Relaxed structures: CSi5

One point defect at a time was put into CSi5: Si vacancy (site 4 of 5); C vacancy; Si-on-C antisite. The perfect cell has 36 atoms. Its lattice was held, and the atoms relaxed.

CSi5 (P-6m2), relaxed in PBEsol (VASP):
{"group": "P-6m2", "cell": {"a": 3.555, "c": 18.1}, "sites": [["C", "2g", 0, 0, 0.2762], ["Si", "2g", 0, 0, 0.0645], ["Si", "2g", 0, 0, 0.3823], ["Si", "2h", "1/3", "2/3", 0.1168], ["Si", "2h", "1/3", "2/3", 0.2468], ["Si", "2h", "1/3", "2/3", 0.4358]]}

A neutral Si vacancy (site 4 of 5) in CSi5 (P-6m2), 36-atom cell, relaxed in r2SCAN (VASP):
{"group": "P31m", "cell": {"a": 6.196, "c": 18.078}, "sites": [["C", "1a", 0, 0, 0.278], ["C", "1a", 0, 0, 0.7229], ["C", "2b", "1/3", "2/3", 0.2727], ["C", "2b", "1/3", "2/3", 0.7246], ["Si", "1a", 0, 0, 0.3832], ["Si", "1a", 0, 0, 0.6165], ["Si", "1a", 0, 0, 0.9562], ["Si", "2b", "1/3", "2/3", 0.067], ["Si", "2b", "1/3", "2/3", 0.3791], ["Si", "2b", "1/3", "2/3", 0.6182], ["Si", "2b", "1/3", "2/3", 0.9364], ["Si", "3c", 0, 0.2626, 0.1104], ["Si", "3c", 0, 0.3152, 0.8876], ["Si", "3c", 0, 0.326, 0.2411], ["Si", "3c", 0, 0.3311, 0.7567], ["Si", "3c", 0, 0.3351, 0.5638], ["Si", "3c", 0, 0.3361, 0.4347]]}

A neutral Si vacancy (site 4 of 5) in CSi5 (P-6m2), 36-atom cell, relaxed in PBEsol (VASP):
{"group": "P31m", "cell": {"a": 6.158, "c": 18.1}, "sites": [["C", "1a", 0, 0, 0.2767], ["C", "1a", 0, 0, 0.7235], ["C", "2b", "1/3", "2/3", 0.2737], ["C", "2b", "1/3", "2/3", 0.7294], ["Si", "1a", 0, 0, 0.0345], ["Si", "1a", 0, 0, 0.3828], ["Si", "1a", 0, 0, 0.6185], ["Si", "2b", "1/3", "2/3", 0.063], ["Si", "2b", "1/3", "2/3", 0.3799], ["Si", "2b", "1/3", "2/3", 0.6234], ["Si", "2b", "1/3", "2/3", 0.9325], ["Si", "3c", 0, 0.6629, 0.5657], ["Si", "3c", 0, 0.664, 0.4365], ["Si", "3c", 0, 0.6706, 0.2426], ["Si", "3c", 0, 0.6738, 0.7606], ["Si", "3c", 0, 0.6938, 0.1114], ["Si", "3c", 0, 0.7434, 0.8916]]}

A neutral Si-on-C antisite in CSi5 (P-6m2), 36-atom cell, relaxed in r2SCAN (VASP):
{"group": "P31m", "cell": {"a": 6.196, "c": 18.078}, "sites": [["C", "1a", 0, 0, 0.7217], ["C", "2b", "1/3", "2/3", 0.2752], ["C", "2b", "1/3", "2/3", 0.7257], ["Si", "1a", 0, 0, 0.0712], ["Si", "1a", 0, 0, 0.2742], ["Si", "1a", 0, 0, 0.4011], ["Si", "1a", 0, 0, 0.6148], ["Si", "1a", 0, 0, 0.9404], ["Si", "2b", "1/3", "2/3", 0.0581], ["Si", "2b", "1/3", "2/3", 0.3822], ["Si", "2b", "1/3", "2/3", 0.62], ["Si", "2b", "1/3", "2/3", 0.9302], ["Si", "3c", 0, 0.3258, 0.884], ["Si", "3c", 0, 0.3299, 0.7547], ["Si", "3c", 0, 0.3394, 0.5667], ["Si", "3c", 0, 0.3448, 0.4385], ["Si", "3c", 0, 0.3461, 0.1124], ["Si", "3c", 0, 0.3795, 0.2416]]}

A neutral Si-on-C antisite in CSi5 (P-6m2), 36-atom cell, relaxed in PBEsol (VASP):
{"group": "P31m", "cell": {"a": 6.158, "c": 18.1}, "sites": [["C", "1a", 0, 0, 0.2785], ["C", "2b", "1/3", "2/3", 0.2733], ["C", "2b", "1/3", "2/3", 0.7249], ["Si", "1a", 0, 0, 0.0568], ["Si", "1a", 0, 0, 0.3849], ["Si", "1a", 0, 0, 0.5997], ["Si", "1a", 0, 0, 0.727], ["Si", "1a", 0, 0, 0.9266], ["Si", "2b", "1/3", "2/3", 0.0708], ["Si", "2b", "1/3", "2/3", 0.3785], ["Si", "2b", "1/3", "2/3", 0.6187], ["Si", "2b", "1/3", "2/3", 0.9434], ["Si", "3c", 0, 0.6174, 0.7577], ["Si", "3c", 0, 0.6511, 0.8865], ["Si", "3c", 0, 0.6539, 0.5612], ["Si", "3c", 0, 0.6595, 0.4335], ["Si", "3c", 0, 0.6711, 0.2463], ["Si", "3c", 0, 0.6781, 0.1172]]}
